Relaxed structures: WO3

In WO3, every O atom was replaced by S or Se. Each began in the structure of WO3, and the atoms and the lattice relaxed within its symmetry.

WO3 (Im-3), relaxed in r2SCAN (our DFT code):
{"group": "Im-3", "cell": {"a": 7.474}, "sites": [["O", "24g", 0, 0.2805, 0.2155], ["W", "8c", 0.25, 0.25, 0.25]]}

WO3 (Im-3), relaxed in PBEsol (our DFT code):
{"group": "Im-3", "cell": {"a": 7.588}, "sites": [["O", "24g", 0, 0.2595, 0.2401], ["W", "8c", 0.25, 0.25, 0.25]]}

WO3 (Im-3), relaxed in vdW-DF3-opt2 (Quantum ESPRESSO):
{"group": "Im-3", "cell": {"a": 7.438}, "sites": [["O", "24g", 0, 0.2897, 0.2034], ["W", "8c", 0.25, 0.25, 0.25]]}

WS3 (Im-3), relaxed in r2SCAN (our DFT code):
{"group": "Im-3", "cell": {"a": 8.491}, "sites": [["S", "24g", 0, 0.3234, 0.1554], ["W", "8c", 0.25, 0.25, 0.25]]}

WS3 (Im-3), relaxed in PBEsol (our DFT code):
{"group": "Im-3", "cell": {"a": 8.363}, "sites": [["S", "24g", 0, 0.3283, 0.1505], ["W", "8c", 0.25, 0.25, 0.25]]}

WS3 (Im-3), relaxed in HSE06 (our DFT code):
{"group": "Im-3", "cell": {"a": 8.409}, "sites": [["S", "24g", 0, 0.3244, 0.1517], ["W", "8c", 0.25, 0.25, 0.25]]}

WSe3 (Im-3), relaxed in PBEsol (our DFT code):
{"group": "Im-3", "cell": {"a": 8.849}, "sites": [["Se", "24g", 0, 0.3296, 0.155], ["W", "8c", 0.25, 0.25, 0.25]]}

WSe3 (Im-3), relaxed in vdW-DF3-opt2 (Quantum ESPRESSO):
{"group": "Im-3", "cell": {"a": 8.937}, "sites": [["Se", "24g", 0, 0.3283, 0.156], ["W", "8c", 0.25, 0.25, 0.25]]}

WSe3 (Im-3), relaxed in HSE06 (our DFT code):
{"group": "Im-3", "cell": {"a": 8.869}, "sites": [["Se", "24g", 0, 0.3273, 0.1545], ["W", "8c", 0.25, 0.25, 0.25]]}

WSe3 (Im-3), relaxed in HISS (our DFT code):
{"group": "Im-3", "cell": {"a": 8.877}, "sites": [["Se", "24g", 0, 0.3219, 0.1544], ["W", "8c", 0.25, 0.25, 0.25]]}
